Relaxed structures: CdSn3O4

Hydrostatic pressure was applied to CdSn3O4. The atoms and the lattice relaxed at each pressure.

CdSn3O4 (Pmm2), unstable to distortion according to a learned potential, relaxed in r2SCAN+D3(BJ) (VASP):
{"group": "Pmm2", "cell": {"a": 3.759, "b": 7.687, "c": 4.652}, "sites": [["Cd", "1c", 0.5, 0, 0.7443], ["O", "1a", 0, 0, 0.9967], ["O", "1b", 0, 0.5, 0.0176], ["O", "2h", 0.5, 0.2603, 0.0045], ["Sn", "1d", 0.5, 0.5, 0.7651], ["Sn", "2g", 0, 0.2416, 0.2337]]}

CdSn3O4 (Pmm2), at 1.5 GPa, relaxed in r2SCAN+D3(BJ) (VASP):
{"group": "Pmm2", "cell": {"a": 3.728, "b": 7.657, "c": 4.555}, "sites": [["Cd", "1c", 0.5, 0, 0.7364], ["O", "1a", 0, 0, 0.0007], ["O", "1b", 0, 0.5, 0.0177], ["O", "2h", 0.5, 0.2601, 0.0037], ["Sn", "1d", 0.5, 0.5, 0.7595], ["Sn", "2g", 0, 0.2419, 0.2391]]}

CdSn3O4 (Pmm2), at 1.5 GPa, relaxed in PBE+D3(BJ) (VASP):
{"group": "Pmm2", "cell": {"a": 3.786, "b": 7.709, "c": 4.524}, "sites": [["Cd", "1c", 0.5, 0, 0.7386], ["O", "1a", 0, 0, 0.9997], ["O", "1b", 0, 0.5, 0.0134], ["O", "2h", 0.5, 0.26, 0.0041], ["Sn", "1d", 0.5, 0.5, 0.7531], ["Sn", "2g", 0, 0.2432, 0.2436]]}

CdSn3O4 (Pmm2), at 3 GPa, relaxed in r2SCAN+D3(BJ) (VASP):
{"group": "Pmm2", "cell": {"a": 3.701, "b": 7.636, "c": 4.478}, "sites": [["Cd", "1c", 0.5, 0, 0.7307], ["O", "1a", 0, 0, 0.0047], ["O", "1b", 0, 0.5, 0.0177], ["O", "2h", 0.5, 0.2599, 0.0026], ["Sn", "1d", 0.5, 0.5, 0.7547], ["Sn", "2g", 0, 0.2422, 0.2435]]}

CdSn3O4 (Pmm2), at 3 GPa, relaxed in PBE+D3(BJ) (VASP):
{"group": "Pmm2", "cell": {"a": 3.748, "b": 7.696, "c": 4.445}, "sites": [["Cd", "1c", 0.5, 0, 0.7316], ["O", "1a", 0, 0, 0.0046], ["O", "1b", 0, 0.5, 0.0148], ["O", "2h", 0.5, 0.2597, 0.002], ["Sn", "1d", 0.5, 0.5, 0.7483], ["Sn", "2g", 0, 0.2433, 0.2483]]}

CdSn3O4 (Pmm2), at 4.5 GPa, relaxed in r2SCAN+D3(BJ) (VASP):
{"group": "Pmm2", "cell": {"a": 3.677, "b": 7.621, "c": 4.416}, "sites": [["Cd", "1c", 0.5, 0, 0.7263], ["O", "1a", 0, 0, 0.0088], ["O", "1b", 0, 0.5, 0.0176], ["O", "2h", 0.5, 0.2598, 0.0012], ["Sn", "1d", 0.5, 0.5, 0.7504], ["Sn", "2g", 0, 0.2427, 0.2472]]}

CdSn3O4 (Pmm2), at 4.5 GPa, relaxed in PBE+D3(BJ) (VASP):
{"group": "Pmm2", "cell": {"a": 3.714, "b": 7.69, "c": 4.38}, "sites": [["Cd", "1c", 0.5, 0, 0.7265], ["O", "1a", 0, 0, 0.01], ["O", "1b", 0, 0.5, 0.0158], ["O", "2h", 0.5, 0.2593, 0.9995], ["Sn", "1d", 0.5, 0.5, 0.744], ["Sn", "2g", 0, 0.2436, 0.2524]]}

CdSn3O4 (Pmm2), at 6 GPa, relaxed in r2SCAN+D3(BJ) (VASP):
{"group": "Pmm2", "cell": {"a": 3.653, "b": 7.609, "c": 4.363}, "sites": [["Cd", "1c", 0.5, 0, 0.7228], ["O", "1a", 0, 0, 0.0131], ["O", "1b", 0, 0.5, 0.0175], ["O", "2h", 0.5, 0.2596, 0.9996], ["Sn", "1d", 0.5, 0.5, 0.7465], ["Sn", "2g", 0, 0.2432, 0.2504]]}

CdSn3O4 (Pmm2), at 6 GPa, relaxed in PBE+D3(BJ) (VASP):
{"group": "Pmm2", "cell": {"a": 3.68, "b": 7.692, "c": 4.326}, "sites": [["Cd", "1c", 0.5, 0, 0.7225], ["O", "1a", 0, 0, 0.0157], ["O", "1b", 0, 0.5, 0.0169], ["O", "2h", 0.5, 0.259, 0.9967], ["Sn", "1d", 0.5, 0.5, 0.74], ["Sn", "2g", 0, 0.244, 0.2558]]}
